Crystal record: ScCoAlGa (Cmc21)

ScCoAlGa was derived from YNiGa2 (Cmcm) by replacing 50% of the Ga by Al in an ordered pattern, then replacing Ni by Co, then replacing Y by Sc.

We optimised the atoms and lattice with plane-wave PBEsol in our DFT code, keeping the symmetry. For comparison we relaxed it with the hybrid HSE06 (our DFT code) and the machine-learned potential PET-OMat-S.

Computing times, on virtual CPUs of a shared AMD EPYC server
Method | k-points | One run
PBEsol (our DFT code) | 9×9×5 | 86 s on 1 CPU
r2SCAN (VASP) | 9×9×5 | not given
TM (VASP) | 9×9×5 | not given
HSE06 (our DFT code) | 7×7×4 | 84 s on 16 CPUs
PET-OMat-S | n/a | under 1 s on 1 CPU
PBEsol+DMFT (w2dynamics) | 10×10×6 | not given
One run is the wall time to compute the 8-atom cell from scratch, at fixed geometry with those k-points, plus any analysis of its bands, orbitals and charges, which differs between methods. DMFT's k-points and times are for primitive cells, which can have fewer atoms, and one run covers its bands and all the iterations of its loop.

The properties listed below are for a state with no moment on Co. HSE06 tends to make a metal's bands too wide and its moments too large, so a GGA is often nearer to measurement. The density of states is a broadened average over interpolated bands, and can be 20% or more from the value at the Fermi level itself.

Orthorhombic, Cmc21 (No. 36), with a = 3.931 Å, b = 9.239 Å, c = 6.697 Å
Co 4a (0, 0.211, 0.252)
Al 4a (0, 0.649, 0.446)
Ga 4a (0, 0.644, 0.051)
Sc 4a (0, 0.068, 0.751)

At 0 K, PET-OMat-S finds no imaginary vibration in a supercell of 64 atoms.

Formation energy (eV/atom): PBEsol gives −0.577, HSE06 gives −0.441, PET-OMat-S gives −0.538
Volume per atom (Å³): PBEsol gives 15.20, HSE06 gives 15.44, PET-OMat-S gives 15.75
Bulk modulus (GPa): PET-OMat-S gives 105
Density of states at E_F (states/eV per atom): PBEsol gives 0.70, HSE06 gives 0.49

It has no band gap in PBEsol, and the states at the Fermi level are mainly Co d and Sc d. It has none in HSE06 either. Dynamical mean-field theory (PBEsol+DMFT in w2dynamics; U = 7.3 eV and J = 0.88 eV on Co d) describes the paramagnet at 600 K. Such results depend on U and J. The paramagnet is a Fermi liquid. It has a mass enhancement of 1.2 and no large unscreened d moment.